Relaxed structures: Fe6CoPt

In Fe6CoPt, one Co atom in 4 was replaced by Al, Ni or Ru. All runs used one cell of 32 atoms, in which the atoms and the lattice relaxed.

Fe6CoPt (Pmmm), spin-polarized, relaxed in r2SCAN:
{"group": "Pmmm", "cell": {"a": 2.882, "b": 4.142, "c": 8.228}, "sites": [["Co", "1h", 0.5, 0.5, 0.5], ["Fe", "1a", 0, 0, 0], ["Fe", "1c", 0, 0, 0.5], ["Fe", "2r", 0, 0.5, 0.2642], ["Fe", "2s", 0.5, 0, 0.2524], ["Pt", "1f", 0.5, 0.5, 0]]}

Al substituting for Co in Fe6CoPt (Pmmm), 1 in 4, spin-polarized, relaxed in r2SCAN:
{"group": "Fmmm", "cell": {"a": 8.278, "b": 11.594, "c": 16.515}, "sites": [["Al", "4b", 0, 0, 0.5], ["Co", "4a", 0, 0, 0], ["Co", "8h", 0, 0.2465, 0.5], ["Fe", "16j", 0.25, 0.25, 0.1246], ["Fe", "16k", 0.25, 0.1246, 0.25], ["Fe", "16m", 0, 0.1251, 0.1177], ["Fe", "16m", 0, 0.1278, 0.3793], ["Fe", "16n", 0.2454, 0, 0.3783], ["Fe", "16o", 0.2452, 0.1276, 0], ["Pt", "8c", 0, 0.25, 0.25], ["Pt", "8i", 0, 0, 0.2482]]}

Al substituting for Co in Fe6CoPt (Pmmm), 1 in 4, spin-polarized, relaxed in PBEsol:
{"group": "Fmmm", "cell": {"a": 8.11, "b": 11.621, "c": 16.134}, "sites": [["Al", "4b", 0, 0, 0.5], ["Co", "4a", 0, 0, 0], ["Co", "8h", 0, 0.2486, 0.5], ["Fe", "16j", 0.25, 0.25, 0.1244], ["Fe", "16k", 0.25, 0.1246, 0.25], ["Fe", "16m", 0, 0.1249, 0.118], ["Fe", "16m", 0, 0.1279, 0.38], ["Fe", "16n", 0.2471, 0, 0.3777], ["Fe", "16o", 0.2456, 0.1276, 0], ["Pt", "8c", 0, 0.25, 0.25], ["Pt", "8i", 0, 0, 0.2491]]}

Ni substituting for Co in Fe6CoPt (Pmmm), 1 in 4, spin-polarized, relaxed in r2SCAN:
{"group": "Fmmm", "cell": {"a": 8.281, "b": 11.542, "c": 16.467}, "sites": [["Co", "4a", 0, 0, 0], ["Co", "8h", 0, 0.2486, 0.5], ["Fe", "16j", 0.25, 0.25, 0.1239], ["Fe", "16k", 0.25, 0.1248, 0.25], ["Fe", "16m", 0, 0.1248, 0.1179], ["Fe", "16m", 0, 0.1258, 0.3813], ["Fe", "16n", 0.2488, 0, 0.3768], ["Fe", "16o", 0.248, 0.126, 0], ["Ni", "4b", 0, 0, 0.5], ["Pt", "8c", 0, 0.25, 0.25], ["Pt", "8i", 0, 0, 0.2497]]}

Ni substituting for Co in Fe6CoPt (Pmmm), 1 in 4, spin-polarized, relaxed in PBEsol:
{"group": "Fmmm", "cell": {"a": 8.15, "b": 11.487, "c": 16.178}, "sites": [["Co", "4a", 0, 0, 0], ["Co", "8h", 0, 0.2494, 0.5], ["Fe", "16j", 0.25, 0.25, 0.1238], ["Fe", "16k", 0.25, 0.1249, 0.25], ["Fe", "16m", 0, 0.1248, 0.1178], ["Fe", "16m", 0, 0.126, 0.3817], ["Fe", "16n", 0.2491, 0, 0.3768], ["Fe", "16o", 0.2488, 0.1257, 0], ["Ni", "4b", 0, 0, 0.5], ["Pt", "8c", 0, 0.25, 0.25], ["Pt", "8i", 0, 0, 0.2499]]}

Ru substituting for Co in Fe6CoPt (Pmmm), 1 in 4, spin-polarized, relaxed in r2SCAN:
{"group": "Fmmm", "cell": {"a": 8.301, "b": 11.586, "c": 16.509}, "sites": [["Co", "4a", 0, 0, 0], ["Co", "8h", 0, 0.2499, 0.5], ["Fe", "16j", 0.25, 0.25, 0.1243], ["Fe", "16k", 0.25, 0.1249, 0.25], ["Fe", "16m", 0, 0.1249, 0.1181], ["Fe", "16m", 0, 0.1273, 0.3798], ["Fe", "16n", 0.2498, 0, 0.124], ["Fe", "16o", 0.2461, 0.1268, 0], ["Pt", "8c", 0, 0.25, 0.25], ["Pt", "8i", 0, 0, 0.2494], ["Ru", "4b", 0, 0, 0.5]]}

Ru substituting for Co in Fe6CoPt (Pmmm), 1 in 4, spin-polarized, relaxed in PBEsol:
{"group": "Fmmm", "cell": {"a": 8.174, "b": 11.491, "c": 16.264}, "sites": [["Co", "4a", 0, 0, 0], ["Co", "8h", 0, 0.2494, 0.5], ["Fe", "16j", 0.25, 0.25, 0.1241], ["Fe", "16k", 0.25, 0.1248, 0.25], ["Fe", "16m", 0, 0.1251, 0.1178], ["Fe", "16m", 0, 0.1271, 0.3799], ["Fe", "16n", 0.2499, 0, 0.1238], ["Fe", "16o", 0.2464, 0.1266, 0], ["Pt", "8c", 0, 0.25, 0.25], ["Pt", "8i", 0, 0, 0.2491], ["Ru", "4b", 0, 0, 0.5]]}
